Relaxed structures: CdS

The amount of Mn in strained CdS was varied, by putting it in place of one Cd atom in cells of 32, 16 and 8 atoms. In each cell the atoms and the lattice normal to the strained plane relaxed.

CdS (I-4m2), under +2% of biaxial strain in the (001) plane, relaxed in r2SCAN (VASP):
{"group": "I-4m2", "cell": {"a": 4.275, "c": 5.641}, "sites": [["Cd", "2a", 0, 0, 0], ["S", "2d", 0, 0.5, 0.75]]}

Mn substituting for Cd in CdS (I-4m2), under +2% of biaxial strain in the (001) plane, 6.25% Mn, spin-polarized, relaxed in PBE (our DFT code):
{"group": "I-42m", "cell": {"a": 12.09, "c": 11.396}, "sites": [["Cd", "2b", 0, 0, 0.5], ["Cd", "4c", 0, 0.5, 0], ["Cd", "8i", 0.2483, 0.2483, 0.0003], ["Cd", "16j", 0.0004, 0.2481, 0.2481], ["Mn", "2a", 0, 0, 0], ["S", "8i", 0.1188, 0.1188, 0.1182], ["S", "8i", 0.1257, 0.1257, 0.6246], ["S", "16j", 0.1247, 0.3743, 0.3742]]}

Mn substituting for Cd in CdS (I-4m2), under +2% of biaxial strain in the (001) plane, 12.5% Mn, spin-polarized, relaxed in PBE (our DFT code):
{"group": "I-4m2", "cell": {"a": 8.549, "c": 11.289}, "sites": [["Cd", "2b", 0, 0, 0.5], ["Cd", "4f", 0, 0.5, 0.5015], ["Cd", "8h", 0.2491, 0.2509, 0.75], ["Mn", "2a", 0, 0, 0], ["S", "8i", 0, 0.2399, 0.8802], ["S", "8i", 0, 0.2503, 0.3753]]}

Mn substituting for Cd in CdS (I-4m2), under +2% of biaxial strain in the (001) plane, 25% Mn, spin-polarized, relaxed in PBE (our DFT code):
{"group": "I-42m", "cell": {"a": 6.045, "c": 11.045}, "sites": [["Cd", "2b", 0, 0, 0.5], ["Cd", "4d", 0, 0.5, 0.25], ["Mn", "2a", 0, 0, 0], ["S", "8i", 0.2389, 0.2389, 0.8807]]}

Mn substituting for Cd in CdS (I-4m2), under +2% of biaxial strain in the (001) plane, 25% Mn, spin-polarized, relaxed in r2SCAN (VASP):
{"group": "I-42m", "cell": {"a": 6.045, "c": 10.874}, "sites": [["Cd", "2b", 0, 0, 0.5], ["Cd", "4d", 0, 0.5, 0.25], ["Mn", "2a", 0, 0, 0], ["S", "8i", 0.2407, 0.2407, 0.8799]]}
